Relaxed structures: UScS3

The amount of As in UScS3 was varied, by putting it in place of one S atom (site 1 of 2) in cells of 30, 20 and 10 atoms. In each cell the atoms and the lattice relaxed.

As substituting for S (site 1 of 2) in UScS3 (Cmcm), 5.56% As, spin-polarized, relaxed in PBEsol:
30
Lattice="5.4952 6.0126 -0.0118 -5.4952 6.0126 -0.0118 0 -0.0176 8.9581" pbc="T T T"
S 0.006 10.316 0.546
S -1.838 4.303 0.558
S 1.832 4.298 0.561
U -0.021 2.983 2.187
S -3.663 7.042 2.227
S 0.019 7.037 2.226
S 3.644 7.037 2.226
U -1.811 8.996 2.175
U 1.832 9.017 2.212
S -1.836 4.289 3.885
As 1.832 4.256 3.89
S 0.005 10.301 3.873
Sc -3.663 6.003 4.468
Sc -0.037 6.027 4.48
Sc 3.701 6.027 4.48
S 0.009 1.712 5.076
S -1.841 7.725 5.065
S 1.832 7.719 5.051
U -1.837 2.993 6.734
U 1.832 3.019 6.722
S -3.663 4.96 6.705
S -0.018 4.962 6.711
S 3.681 4.962 6.711
U 0.005 9.005 6.722
S -0.001 1.695 8.382
S -1.831 7.708 8.371
S 1.832 7.707 8.376
Sc -3.663 6 8.944
Sc 0.003 5.994 8.944
Sc 3.66 5.994 8.944

As substituting for S (site 1 of 2) in UScS3 (Cmcm), 8.33% As, spin-polarized, relaxed in PBEsol:
20
Lattice="-1.8356 6.0196 -0.0201 7.3422 -0.0001 -0.0001 -3.6711 0.03 -8.961" pbc="T T T"
Sc -1.831 0.034 -8.958
S -1.837 4.334 -8.407
S 1.837 4.341 -8.421
U 0.018 3.018 -6.781
U 3.654 3.012 -6.782
S 1.831 1.038 -6.725
S -1.831 1.07 -6.723
As -1.836 4.286 -5.076
S 1.835 4.318 -5.093
Sc 1.867 0.04 -4.464
Sc 5.474 0.036 -4.471
S 0.008 1.723 -3.877
S 3.663 1.752 -3.88
U -1.831 3.042 -2.25
S 0.016 4.987 -2.252
S 3.655 4.984 -2.261
U 1.832 3.019 -2.197
S -0.008 1.712 -0.57
S 3.679 1.715 -0.575
Sc 3.667 6.017 -0.029

As substituting for S (site 1 of 2) in UScS3 (Cmcm), 16.7% As, spin-polarized, relaxed in PBEsol:
10
Lattice="-3.685 0 0 1.8425 6.0487 -0.0136 0 0.0199 -8.9465" pbc="T T T"
S -1.842 4.353 -8.398
U 0 3.01 -6.8
S -1.843 1.058 -6.72
As -1.842 4.293 -5.072
Sc -1.842 0.064 -4.446
S 0 1.746 -3.845
U -1.842 3.054 -2.206
S 0 4.991 -2.244
S 0 1.715 -0.575
Sc -1.843 0.001 -0.008
